Relaxed structures: Si

One point defect at a time was put into pure Si: Si vacancy (site 1 of 2); Si vacancy (site 2 of 2); H interstitial. The perfect cell has 32 atoms. Its lattice was held, and the atoms relaxed.

Si (R-3), relaxed in WC (SIESTA):
{"group": "R-3", "cell": {"a": 9.437, "c": 5.638}, "sites": [["Si", "6c", 0, 0, 0.2846], ["Si", "18f", 0.0359, 0.7692, 0.2431]]}

A neutral Si vacancy (site 1 of 2) in Si (R-3), 32-atom cell, relaxed in PBEsol (Quantum ESPRESSO):
{"group": "P-1", "cell": {"a": 9.223, "b": 9.223, "c": 9.223, "alpha": 61.01, "beta": 61.01, "gamma": 61.01}, "sites": [["Si", "1d", 0.5, 0, 0], ["Si", "2i", 0.0335, 0.5549, 0.8464], ["Si", "2i", 0.0416, 0.3442, 0.5478], ["Si", "2i", 0.0629, 0.0681, 0.0686], ["Si", "2i", 0.1008, 0.2952, 0.796], ["Si", "2i", 0.1553, 0.9528, 0.4574], ["Si", "2i", 0.1927, 0.1615, 0.1731], ["Si", "2i", 0.2078, 0.9053, 0.705], ["Si", "2i", 0.2194, 0.704, 0.3952], ["Si", "2i", 0.293, 0.5976, 0.7935], ["Si", "2i", 0.3101, 0.8127, 0.0807], ["Si", "2i", 0.3178, 0.3234, 0.319], ["Si", "2i", 0.3447, 0.5551, 0.043], ["Si", "2i", 0.4145, 0.1924, 0.7206], ["Si", "2i", 0.4329, 0.4188, 0.4366], ["Si", "2i", 0.4584, 0.9539, 0.6549]]}

A neutral Si vacancy (site 1 of 2) in Si (R-3), 32-atom cell, relaxed in WC (SIESTA):
{"group": "P-1", "cell": {"a": 9.284, "b": 9.284, "c": 9.284, "alpha": 61.09, "beta": 61.09, "gamma": 61.09}, "sites": [["Si", "1d", 0.5, 0, 0], ["Si", "2i", 0.0335, 0.5546, 0.8468], ["Si", "2i", 0.0415, 0.3448, 0.5475], ["Si", "2i", 0.0628, 0.0677, 0.0685], ["Si", "2i", 0.1011, 0.2948, 0.796], ["Si", "2i", 0.1547, 0.953, 0.4578], ["Si", "2i", 0.1922, 0.161, 0.1733], ["Si", "2i", 0.2082, 0.9039, 0.7057], ["Si", "2i", 0.2193, 0.704, 0.3954], ["Si", "2i", 0.2932, 0.5971, 0.7935], ["Si", "2i", 0.3101, 0.8124, 0.0816], ["Si", "2i", 0.318, 0.3233, 0.3194], ["Si", "2i", 0.3452, 0.5546, 0.0432], ["Si", "2i", 0.4139, 0.1925, 0.721], ["Si", "2i", 0.4328, 0.419, 0.4367], ["Si", "2i", 0.4586, 0.9541, 0.6543]]}

A neutral Si vacancy (site 2 of 2) in Si (R-3), 32-atom cell, relaxed in PBEsol (Quantum ESPRESSO):
{"group": "R3", "cell": {"a": 9.363, "c": 22.418}, "sites": [["Si", "3a", 0, 0, 0.0699], ["Si", "3a", 0, 0, 0.1832], ["Si", "3a", 0, 0, 0.3165], ["Si", "3a", 0, 0, 0.4265], ["Si", "3a", 0, 0, 0.5731], ["Si", "3a", 0, 0, 0.681], ["Si", "3a", 0, 0, 0.9609], ["Si", "9b", 0.0058, 0.7711, 0.8069], ["Si", "9b", 0.0278, 0.7622, 0.3107], ["Si", "9b", 0.0298, 0.7651, 0.5583], ["Si", "9b", 0.0426, 0.7685, 0.065], ["Si", "9b", 0.0906, 0.4055, 0.1067], ["Si", "9b", 0.1028, 0.3994, 0.3527], ["Si", "9b", 0.107, 0.4019, 0.6037], ["Si", "9b", 0.1108, 0.3818, 0.852]]}

A neutral Si vacancy (site 2 of 2) in Si (R-3), 32-atom cell, relaxed in WC (SIESTA):
{"group": "R3", "cell": {"a": 9.437, "c": 22.551}, "sites": [["Si", "3a", 0, 0, 0.0695], ["Si", "3a", 0, 0, 0.1828], ["Si", "3a", 0, 0, 0.3168], ["Si", "3a", 0, 0, 0.4264], ["Si", "3a", 0, 0, 0.5734], ["Si", "3a", 0, 0, 0.681], ["Si", "3a", 0, 0, 0.9605], ["Si", "9b", 0.0067, 0.7716, 0.8069], ["Si", "9b", 0.0283, 0.7628, 0.3108], ["Si", "9b", 0.0299, 0.7653, 0.5584], ["Si", "9b", 0.0426, 0.7686, 0.0649], ["Si", "9b", 0.0916, 0.4054, 0.1066], ["Si", "9b", 0.103, 0.3993, 0.3529], ["Si", "9b", 0.1071, 0.4013, 0.6037], ["Si", "9b", 0.1105, 0.3818, 0.852]]}

A neutral H interstitial in Si (R-3), 32-atom cell, spin-polarized, relaxed in PBEsol (Quantum ESPRESSO):
{"group": "R-3", "cell": {"a": 9.363, "c": 22.418}, "sites": [["H", "3a", 0, 0, 0], ["Si", "6c", 0, 0, 0.0761], ["Si", "6c", 0, 0, 0.1933], ["Si", "6c", 0, 0, 0.3048], ["Si", "6c", 0, 0, 0.4452], ["Si", "18f", 0.0273, 0.764, 0.4358], ["Si", "18f", 0.0305, 0.7655, 0.9356], ["Si", "18f", 0.0395, 0.7704, 0.6867], ["Si", "18f", 0.0408, 0.7712, 0.1878]]}

A neutral H interstitial in Si (R-3), 32-atom cell, spin-polarized, relaxed in WC (SIESTA):
{"group": "R-3", "cell": {"a": 9.437, "c": 22.551}, "sites": [["H", "3a", 0, 0, 0], ["Si", "6c", 0, 0, 0.0765], ["Si", "6c", 0, 0, 0.1932], ["Si", "6c", 0, 0, 0.3044], ["Si", "6c", 0, 0, 0.4454], ["Si", "18f", 0.0281, 0.7645, 0.4358], ["Si", "18f", 0.0311, 0.766, 0.9356], ["Si", "18f", 0.0397, 0.7706, 0.6868], ["Si", "18f", 0.0409, 0.7712, 0.1878]]}
